Relaxed structures: In2Al2As3Sb

In In2Al2As3Sb, every Sb atom was replaced by N, P or Bi. Each began in the structure of In2Al2As3Sb, and the atoms and the lattice relaxed within its symmetry.

In2Al2As3Sb (Amm2), relaxed in r2SCAN (our DFT code):
{"group": "Amm2", "cell": {"a": 4.232, "b": 8.516, "c": 12.03}, "sites": [["Al", "4d", 0, 0.2393, 0.3707], ["As", "2a", 0, 0, 0.4897], ["As", "4e", 0.5, 0.2495, 0.7602], ["In", "2b", 0.5, 0, 0.1344], ["In", "2b", 0.5, 0, 0.6248], ["Sb", "2a", 0, 0, 0.9892]]}

In2Al2As3Sb (Amm2), relaxed in PBEsol (our DFT code):
{"group": "Amm2", "cell": {"a": 4.222, "b": 8.498, "c": 11.983}, "sites": [["Al", "4d", 0, 0.2391, 0.3707], ["As", "2a", 0, 0, 0.4902], ["As", "4e", 0.5, 0.2492, 0.7599], ["In", "2b", 0.5, 0, 0.1346], ["In", "2b", 0.5, 0, 0.6248], ["Sb", "2a", 0, 0, 0.9891]]}

In2Al2As3Sb (Amm2), relaxed in LDA (CP2K):
{"group": "Amm2", "cell": {"a": 4.193, "b": 8.432, "c": 11.894}, "sites": [["Al", "4d", 0, 0.2397, 0.3708], ["As", "2a", 0, 0, 0.4898], ["As", "4e", 0.5, 0.249, 0.7601], ["In", "2b", 0.5, 0, 0.1345], ["In", "2b", 0.5, 0, 0.6246], ["Sb", "2a", 0, 0, 0.9893]]}

In2Al2As3N (Amm2), relaxed in r2SCAN+D3(BJ) (our DFT code):
{"group": "Amm2", "cell": {"a": 3.992, "b": 7.83, "c": 10.98}, "sites": [["Al", "4d", 0, 0.2066, 0.8908], ["As", "2a", 0, 0, 0.4765], ["As", "4e", 0.5, 0.2473, 0.7662], ["In", "2b", 0.5, 0, 0.1048], ["In", "2b", 0.5, 0, 0.6182], ["N", "2a", 0, 0, 0.9863]]}

In2Al2As3N (Amm2), relaxed in LDA (CP2K):
{"group": "Amm2", "cell": {"a": 3.968, "b": 7.824, "c": 10.882}, "sites": [["Al", "4d", 0, 0.2048, 0.8915], ["As", "2a", 0, 0, 0.4737], ["As", "4e", 0.5, 0.2479, 0.7666], ["In", "2b", 0.5, 0, 0.1042], ["In", "2b", 0.5, 0, 0.6182], ["N", "2a", 0, 0, 0.9877]]}

In2Al2As3P (Amm2), relaxed in r2SCAN (our DFT code):
{"group": "Amm2", "cell": {"a": 4.129, "b": 8.231, "c": 11.69}, "sites": [["Al", "4d", 0, 0.2447, 0.8769], ["As", "2a", 0, 0, 0.4886], ["As", "4e", 0.5, 0.2497, 0.261], ["In", "2b", 0.5, 0, 0.1211], ["In", "2b", 0.5, 0, 0.6247], ["P", "2a", 0, 0, 0.9898]]}

In2Al2As3P (Amm2), relaxed in r2SCAN+D3(BJ) (our DFT code):
{"group": "Amm2", "cell": {"a": 4.11, "b": 8.194, "c": 11.634}, "sites": [["Al", "4d", 0, 0.2446, 0.8769], ["As", "2a", 0, 0, 0.4885], ["As", "4e", 0.5, 0.2497, 0.2611], ["In", "2b", 0.5, 0, 0.121], ["In", "2b", 0.5, 0, 0.6247], ["P", "2a", 0, 0, 0.9898]]}

In2Al2As3P (Amm2), relaxed in LDA (CP2K):
{"group": "Amm2", "cell": {"a": 4.093, "b": 8.163, "c": 11.558}, "sites": [["Al", "4d", 0, 0.2445, 0.877], ["As", "2a", 0, 0, 0.4884], ["As", "4e", 0.5, 0.2497, 0.261], ["In", "2b", 0.5, 0, 0.121], ["In", "2b", 0.5, 0, 0.6246], ["P", "2a", 0, 0, 0.99]]}

In2Al2As3Bi (Amm2), relaxed in PBEsol (our DFT code):
{"group": "Amm2", "cell": {"a": 4.242, "b": 8.583, "c": 12.082}, "sites": [["Al", "4d", 0, 0.2346, 0.3692], ["As", "2a", 0, 0, 0.4907], ["As", "4e", 0.5, 0.249, 0.76], ["Bi", "2a", 0, 0, 0.9876], ["In", "2b", 0.5, 0, 0.1382], ["In", "2b", 0.5, 0, 0.6251]]}

In2Al2As3Bi (Amm2), relaxed in r2SCAN+D3(BJ) (our DFT code):
{"group": "Amm2", "cell": {"a": 4.232, "b": 8.556, "c": 12.067}, "sites": [["Al", "4d", 0, 0.2351, 0.3693], ["As", "2a", 0, 0, 0.4899], ["As", "4e", 0.5, 0.2489, 0.7603], ["Bi", "2a", 0, 0, 0.9878], ["In", "2b", 0.5, 0, 0.1381], ["In", "2b", 0.5, 0, 0.6249]]}

In2Al2As3Bi (Amm2), relaxed in LDA (CP2K):
{"group": "Amm2", "cell": {"a": 4.212, "b": 8.504, "c": 11.985}, "sites": [["Al", "4d", 0, 0.236, 0.3695], ["As", "2a", 0, 0, 0.4899], ["As", "4e", 0.5, 0.2486, 0.7601], ["Bi", "2a", 0, 0, 0.9885], ["In", "2b", 0.5, 0, 0.1379], ["In", "2b", 0.5, 0, 0.6245]]}
